Tetragonal VTaNb2C4 from first principles

VTaNb2C4 was modelled from HfTaNb2C4 (P4mm; itself made from TaC by substitution) by replacing Hf by V.

How was it computed?
Structure relaxed by r2SCAN in our DFT code. Relaxed separately: PBEsol (our DFT code) and the machine-learned potential MACE-MPA-0.

Computing times, on virtual CPUs of a shared Intel Xeon (Granite Rapids) server
Method | k-points | One run
r2SCAN (our DFT code) | 13×13×5 | 1.9 min on 1 CPU
r2SCAN (VASP) | 13×13×5 | not given
PBEsol (our DFT code) | 13×13×5 | 87 s on 1 CPU
MACE-MPA-0 | n/a | under 1 s on 1 CPU
One run is the wall time to compute the 8-atom cell from scratch, at fixed geometry with those k-points, plus any analysis of its bands, orbitals and charges, which differs between methods.

The formation energy's elemental references include diamond-cubic C. The density of states is a broadened average over interpolated bands, and can be 20% or more from the value at the Fermi level itself.

Where are the atoms?
The crystal is tetragonal (P4mm). Its primitive cell in extended XYZ format, in Å:
8
Lattice="3.1229 0 0 0 -3.1229 0 0 0 -8.8076" pbc="T T T"
C 0 0 -2.271
C 1.561 -1.561 -4.41
C 0 0 -6.542
C 1.561 -1.561 -8.794
Nb 0 0 -0.022
Nb 1.561 -1.561 -2.277
V 0 0 -4.384
Ta 1.561 -1.561 -6.53

What is known of its stability?
At 0 K, MACE-MPA-0 finds no imaginary vibration in a supercell of 32 atoms.

What does the calculation predict?
Formation energy (eV/atom): r2SCAN gives −0.643, PBEsol gives −0.580, MACE-MPA-0 gives −0.517
Volume per atom (Å³): r2SCAN gives 10.74, PBEsol gives 10.53, MACE-MPA-0 gives 10.88
Bulk modulus (GPa): MACE-MPA-0 gives 320
Density of states at E_F (states/eV per atom): r2SCAN gives 0.44, PBEsol gives 0.44

It has no band gap in r2SCAN, and the states at the Fermi level are mainly V d and Nb d.